HfV2Te4 (C2/m)

HfV2Te4 was derived from TiV2Te4 (C2/m) by replacing Ti by Hf.

How was it computed?
We optimised the atoms and lattice with plane-wave PBEsol in VASP, keeping the symmetry. We then ran the hybrid HSE06 (VASP) and r2SCAN (VASP) on the result. For comparison we relaxed it with the machine-learned potential PET-OMat-S.

Computing times, on virtual CPUs of a shared Intel Xeon server
Method | k-points | One run
PBEsol (VASP) | 10×7×10 | not given
r2SCAN (VASP) | 10×7×10 | not given
v2-sregTM (VASP) | 10×7×10 | not given
HSE06 (VASP) | 6×4×6 | not given
PET-OMat-S | n/a | under 1 s on 1 CPU
PBEsol+DMFT (w2dynamics) | 8×6×8 | 10 min on 8 CPUs
One run is the wall time to compute the 7-atom cell from scratch, at fixed geometry with those k-points, plus any analysis of its bands, orbitals and charges, which differs between methods. DMFT's k-points and times are for primitive cells, which can have fewer atoms, and one run covers its bands and all the iterations of its loop.

The density of states is a broadened average over interpolated bands, and can be 20% or more from the value at the Fermi level itself. Bulk HfV2Te4 was computed with parallel spins. At its relaxed geometry under PBEsol, one antiparallel start ends about 60 meV per magnetic atom lower, so the moment, gap and stability given are not the ground state's.

Where are the atoms?
{"space_group": "C2/m (No. 12)", "abc_angstrom": [13.939, 3.989, 7.032], "angles": [90, 120.03, 90], "sites": [["Hf", "2a", 0, 0, 0], ["V", "4i", 0.2443, 0, 0.2185], ["Te", "4i", 0.1203, 0, 0.7729], ["Te", "4i", 0.6372, 0, 0.315]]}

What does the calculation predict?
Property | Method and value
Formation energy (eV/atom) | PBEsol gives −0.427, PET-OMat-S gives −0.466
Spin moment per atom (μB) | PBEsol gives 0.59, HSE06 gives 0.81, r2SCAN gives 0.73
Volume per atom (Å³) | PBEsol gives 24.18, PET-OMat-S gives 26.09
Bulk modulus (GPa) | PET-OMat-S gives 47
Density of states at E_F (states/eV per atom) | PBEsol gives 0.74, r2SCAN gives 0.42

It has no band gap in PBEsol, and the states at the Fermi level are mainly V d. r2SCAN-L in the program VASP has no result, as it failed a test of convergence. Dynamical mean-field theory (PBEsol+DMFT in w2dynamics; U = 4.9 eV and J = 0.64 eV on V d; a static U of 2 eV on Te p) describes the paramagnet at 600 K. Such results depend on U and J, and some true Mott insulators stay metals. The paramagnet is a bad metal, in which d electrons of V scatter too strongly to form quasiparticles, so it has no mass enhancement. It has unscreened d moments of up to 2.8 μB.

What is known of its stability?
At 0 K, PET-OMat-S finds no imaginary vibration in a supercell of 14 atoms.